Al5Sb4As (R3m)

This crystal was built from Ga5P4As (R3m; itself made from GaP by substitution) by replacing P by Sb, then replacing Ga by Al.

Method
VASP relaxed the cell in PBEsol, with PBE PAW potentials (Al, As, Sb), a 450 eV cutoff, Gaussian smearing of 0.1 eV. A copy was also relaxed with the machine-learned potential SevenNet-l3i5.

Computing times, on virtual CPUs of a shared server
Method | k-points | One run
PBEsol (VASP) | 8×8×8 | 3.9 min on 2 CPUs
SevenNet-l3i5 | n/a | under 1 s on 1 CPU
One run is the wall time to compute the 10-atom cell from scratch, at fixed geometry with those k-points, plus any analysis of its bands, orbitals and charges, which differs between methods.

Properties
Property | PBEsol | SevenNet-l3i5
Band gap (eV) | 0.39 | n/a
Formation energy (eV/atom) | −0.152 | −0.222
Volume per atom (Å³) | 28.03 | 29.00
Bulk modulus (GPa) | n/a | 51
Harmonic-mean electron mass (m_e) | 0.108 | n/a
Harmonic-mean hole mass (m_e) | 0.18 | n/a

In PBEsol the gap is direct; the valence edge is mainly Sb p; the conduction edge is mainly Al s and As s.

Stability
At 0 K, SevenNet-l3i5 finds no imaginary vibration in a supercell of 40 atoms.

Structure
data_Al5Sb4As
_symmetry_space_group_name_H-M 'R3m'
_symmetry_Int_Tables_number 160
_cell_length_a 4.295
_cell_length_b 4.295
_cell_length_c 52.629
_cell_angle_alpha 90
_cell_angle_beta 90
_cell_angle_gamma 120
loop_
_atom_site_label
_atom_site_fract_x
_atom_site_fract_y
_atom_site_fract_z
Sb1 0 0 0.0475
Sb2 0 0 0.4491
Sb3 0 0 0.8507
Sb4 0 0 0.2523
Al1 0 0 0.9968
Al2 0 0 0.3985
Al3 0 0 0.8
Al4 0 0 0.2016
Al5 0 0 0.6033
As1 0 0 0.6502